Relaxed structures: LaFeO3

Biaxial strain was applied to LaFeO3 in the (010) plane. Positive strain is tensile. The atoms and the rest of the lattice relaxed, so that the only stress is the imposed one.

LaFeO3 (Pnma), +0.75% biaxial strain in the (010) plane, spin-polarized, relaxed in PBEsol (VASP):
{"group": "Pnma", "cell": {"a": 5.427, "b": 7.576, "c": 5.488}, "sites": [["Fe", "4b", 0, 0, 0.5], ["La", "4c", 0.0128, 0.25, 0.9972], ["O", "4c", 0.0033, 0.75, 0.5596], ["O", "8d", 0.2378, 0.5312, 0.2379]]}

LaFeO3 (Pnma), +1.5% biaxial strain in the (010) plane, spin-polarized, relaxed in PBEsol (VASP):
{"group": "Pnma", "cell": {"a": 5.467, "b": 7.533, "c": 5.529}, "sites": [["Fe", "4b", 0, 0, 0.5], ["La", "4c", 0.0154, 0.25, 0.997], ["O", "4c", 0.0046, 0.75, 0.5622], ["O", "8d", 0.2367, 0.5326, 0.2367]]}

LaFeO3 (Pnma), +2.25% biaxial strain in the (010) plane, spin-polarized, relaxed in PBEsol (VASP):
{"group": "Pnma", "cell": {"a": 5.508, "b": 7.497, "c": 5.57}, "sites": [["Fe", "4b", 0, 0, 0.5], ["La", "4c", 0.0206, 0.25, 0.9966], ["O", "4c", 0.0067, 0.75, 0.5644], ["O", "8d", 0.2332, 0.5338, 0.2334]]}

LaFeO3 (Pnma), +2.25% biaxial strain in the (010) plane, other dimensions held, spin-polarized, relaxed in PBEsol (VASP):
{"group": "Pnma", "cell": {"a": 5.508, "b": 7.623, "c": 5.57}, "sites": [["Fe", "4b", 0, 0, 0.5], ["La", "4c", 0.0269, 0.25, 0.9957], ["O", "4c", 0.0083, 0.75, 0.5644], ["O", "8d", 0.2267, 0.5342, 0.2269]]}
